Relaxed structures: Cr3PdN

In Cr3PdN, one Pd atom in 7 was replaced by Ni, Cu or Sn. All runs used one cell of 35 atoms, in which the atoms and the lattice relaxed.

Cr3PdN (R-3m), not the ground state, relaxed in PBEsol (doubtful):
{"group": "R-3m", "cell": {"a": 5.353, "c": 6.561}, "sites": [["Cr", "9e", 0, 0.5, 0], ["N", "3b", 0, 0, 0.5], ["Pd", "3a", 0, 0, 0]]}

Cr3PdN (R-3m), not the ground state, relaxed in HSE06 (doubtful):
{"group": "R-3m", "cell": {"a": 5.361, "c": 6.564}, "sites": [["Cr", "9e", 0, 0.5, 0], ["N", "3b", 0, 0, 0.5], ["Pd", "3a", 0, 0, 0]]}

Ni substituting for Pd in Cr3PdN (R-3m), 1 in 7, spin-polarized, relaxed in PBEsol (doubtful):
{"group": "R-3", "cell": {"a": 14.14, "c": 6.538}, "sites": [["Cr", "9e", 0, 0.5, 0], ["Cr", "18f", 0.0229, 0.3998, 0.3317], ["Cr", "18f", 0.0253, 0.9093, 0.3225], ["Cr", "18f", 0.0681, 0.2073, 0.0034], ["N", "3b", 0, 0, 0.5], ["N", "18f", 0.0475, 0.8094, 0.1662], ["Ni", "3a", 0, 0, 0], ["Pd", "18f", 0.0506, 0.8121, 0.6657]]}

Cu substituting for Pd in Cr3PdN (R-3m), 1 in 7, spin-polarized, relaxed in PBEsol (doubtful):
{"group": "R-3", "cell": {"a": 14.138, "c": 6.552}, "sites": [["Cr", "9e", 0, 0.5, 0], ["Cr", "18f", 0.0232, 0.4047, 0.3353], ["Cr", "18f", 0.024, 0.9056, 0.3321], ["Cr", "18f", 0.0711, 0.2127, 0.9999], ["Cu", "3a", 0, 0, 0], ["N", "3b", 0, 0, 0.5], ["N", "18f", 0.0475, 0.8096, 0.167], ["Pd", "18f", 0.0479, 0.8096, 0.6654]]}

Sn substituting for Pd in Cr3PdN (R-3m), 1 in 7, not the ground state, relaxed in PBEsol (doubtful):
{"group": "R-3", "cell": {"a": 14.208, "c": 6.585}, "sites": [["Cr", "9e", 0, 0.5, 0], ["Cr", "18f", 0.0235, 0.901, 0.3443], ["Cr", "18f", 0.025, 0.4091, 0.335], ["Cr", "18f", 0.0743, 0.2203, 0.9979], ["N", "3b", 0, 0, 0.5], ["N", "18f", 0.0477, 0.809, 0.1672], ["Pd", "18f", 0.0456, 0.8079, 0.6684], ["Sn", "3a", 0, 0, 0]]}

Sn substituting for Pd in Cr3PdN (R-3m), 1 in 7, not the ground state, relaxed in HSE06 (doubtful):
{"group": "R-3", "cell": {"a": 14.212, "c": 6.583}, "sites": [["Cr", "9e", 0, 0.5, 0], ["Cr", "18f", 0.0223, 0.4057, 0.3357], ["Cr", "18f", 0.0229, 0.9031, 0.339], ["Cr", "18f", 0.0737, 0.2189, 0.9976], ["N", "3b", 0, 0, 0.5], ["N", "18f", 0.0477, 0.8086, 0.17], ["Pd", "18f", 0.0463, 0.8083, 0.665], ["Sn", "3a", 0, 0, 0]]}
